Relaxed structures: K

The outermost plane of K on both faces of a (111) film of K was replaced by Na, In or Cs. The film has 8 atoms in its cell. They relaxed, at the in-plane lattice that an earlier step gave it.

A (111) film of K, about 12 Å thick, relaxed in PBE (VASP):
8
Lattice="7.4654 0 0 -3.7327 6.4652 0 0 0 23.587" pbc="T T F"
K 0 4.31 6.636
K 3.733 2.155 8.077
K 0 0 9.371
K 0 4.31 11.032
K 3.733 2.155 12.555
K 0 0 14.216
K 0 4.31 15.51
K 3.733 2.155 16.952

A (111) film of K, about 12 Å thick, with Na for the outermost K, relaxed in PBE (VASP):
8
Lattice="7.4654 0 0 -3.7327 6.4652 0 0 0 23.3506" pbc="T T F"
K 3.733 2.155 6.93
Na 0 4.31 8.131
K 0 0 9.185
K 3.733 2.155 11.203
K 0 4.31 12.148
K 0 0 14.165
Na 3.733 2.155 15.22
K 0 4.31 16.421

A (111) film of K, about 12 Å thick, with In for the outermost K, relaxed in PBE (VASP):
8
Lattice="7.4654 0 0 -3.7327 6.4652 0 0 0 23.3506" pbc="T T F"
K 3.733 2.155 7.05
In 0 4.31 8.626
K 0 0 9.034
K 3.733 2.155 11.061
K 0 4.31 12.29
K 0 0 14.317
In 3.733 2.155 14.724
K 0 4.31 16.3

A (111) film of K, about 12 Å thick, with Cs for the outermost K, relaxed in PBE (VASP):
8
Lattice="7.4654 0 0 -3.7327 6.4652 0 0 0 23.3506" pbc="T T F"
Cs 0 4.31 5.895
K 3.733 2.155 8.135
K 0 0 9.295
K 0 4.31 10.791
K 3.733 2.155 12.56
K 0 0 14.056
K 0 4.31 15.216
Cs 3.733 2.155 17.456
